Monoclinic TiMoS5 from first principles

TiMoS5 was built from HfMoS5 (Pm; itself made from Ta2O5 by substitution) by replacing Hf by Ti.

PBE: plane-wave DFT (VASP), gave the structure
PET-OMAD-S: machine-learned potential, relaxed for itself

Computing times, on virtual CPUs of a shared server
Method | k-points | One run
PBE (VASP) | 8×8×5 | not given
MS2 (GPAW) | 8×8×5 | 5.4 min on 8 CPUs
PET-OMAD-S | n/a | under 1 s on 1 CPU
One run is the wall time to compute the 7-atom cell from scratch, at fixed geometry with those k-points, plus any analysis of its bands, orbitals and charges, which differs between methods.

A machine-learned potential finds that this structure, once disturbed, distorts and gains at least 112 meV per atom. The density of states is a broadened average over interpolated bands, and can be 20% or more from the value at the Fermi level itself. The formation energy's elemental references include the S8 molecule.

Property | Method and value
Formation energy (eV/atom) | PBE gives −0.446, PET-OMAD-S gives −0.532
Volume per atom (Å³) | PBE gives 23.15, PET-OMAD-S gives 21.80
Density of states at E_F (states/eV per atom) | PBE gives 0.59

It has no band gap in PBE, and the states at the Fermi level are mainly S p and Mo d.

At 0 K, PET-OMAD-S finds it unstable, with imaginary vibration at the zone centre (down to 38i cm⁻¹).

The crystal is monoclinic (Pm). Its primitive cell in JSON:
{"lattice_angstrom": [[4.6389, 0.0, 0.3282], [0.0, 4.5574, 0.0], [-1.6205, 0.0, 7.5514]], "species": ["S", "S", "S", "S", "S", "Mo", "Ti"], "fractional": [[0.7152, 0.5, 0.7834], [0.2245, 0.5, 0.2719], [0.2249, 0.0, 0.8773], [0.7614, 0.0, 0.1077], [0.5796, 0.0, 0.487], [0.7052, 0.0, 0.7754], [0.2893, 0.0, 0.1973]]}